TaWCuAl (F-43m)

This crystal was derived from TaWRuAl (F-43m; itself made from TaRu2Al by substitution) by replacing Ru by Cu.

How was it computed?
The DFT code relaxed the cell in PBEsol, with the DFT code's soft PAW datasets, plane waves to 420 eV, Gaussian smearing of 0.1 eV. A copy was also relaxed with the machine-learned potential PET-OMat-S.

Computing times, on virtual CPUs of a shared Intel Xeon (Granite Rapids) server
Method | k-points | One run
PBEsol | 10×10×10 | 32 s on 1 CPU
r2SCAN | 10×10×10 | 17 s on 1 CPU
PET-OMat-S | n/a | under 1 s on 1 CPU
One run is the wall time to compute the 4-atom cell from scratch, at fixed geometry with those k-points, plus any analysis of its bands, orbitals and charges, which differs between methods.

The plasma energy is the unscreened one, from the bands' slopes on the Fermi surface, which was sampled on a fine grid of its own, and not on the k-mesh. It is not the plasmon's energy, which is shifted by transitions between bands. Among metals that have been measured, Drude fits to optical data mostly come within 10% of such values for simple and noble metals. They are up to about 40% lower for transition metals and their compounds, and lower still for strongly correlated ones. Spin-orbit coupling can matter with Ta and W: in tests on metals with 5d elements, it lowered the plasma energy by 5% typically and 17% at most. The resistivity is only the part that phonons cause in a perfect, ordered crystal, by the Boltzmann equation with harmonic phonons and no thermal expansion. In tests, half of 39 compounds measured 1.2 to 2 times PBEsol's, in part from their defects. A third measured more, carbides often several times as much, and a few somewhat less. Spin-orbit coupling is left out, and can matter with Ta or W: in tests with Ta, W, Re, Ir and Pt, leaving it out put the resistivity 4 to 36% low.

Where are the atoms?
data_TaWCuAl
_symmetry_space_group_name_H-M 'F-43m'
_symmetry_Int_Tables_number 216
_cell_length_a 6.227
_cell_length_b 6.227
_cell_length_c 6.227
_cell_angle_alpha 90
_cell_angle_beta 90
_cell_angle_gamma 90
loop_
_atom_site_label
_atom_site_fract_x
_atom_site_fract_y
_atom_site_fract_z
Al1 0 0 0.5
Cu1 0.25 0.25 0.75
Ta1 0 0 0
W1 0.25 0.25 0.25

What does the calculation predict?
Property | Method and value
Formation energy (eV/atom) | PBEsol gives 0.165, PET-OMat-S gives 0.164
Volume per atom (Å³) | PBEsol gives 15.09, PET-OMat-S gives 15.58
Resistivity from phonons at 300 K (mean over directions), in μΩ cm | PBEsol gives 19.1
Drude plasma energy (mean over directions), in eV | PBEsol gives 4.72

It has no band gap in PBEsol, and the states at the Fermi level are mainly Ta d and W d.

What is known of its stability?
At 0 K, PBEsol finds no imaginary vibration in a supercell of 108 atoms. In PBEsol it is unstable against its elements.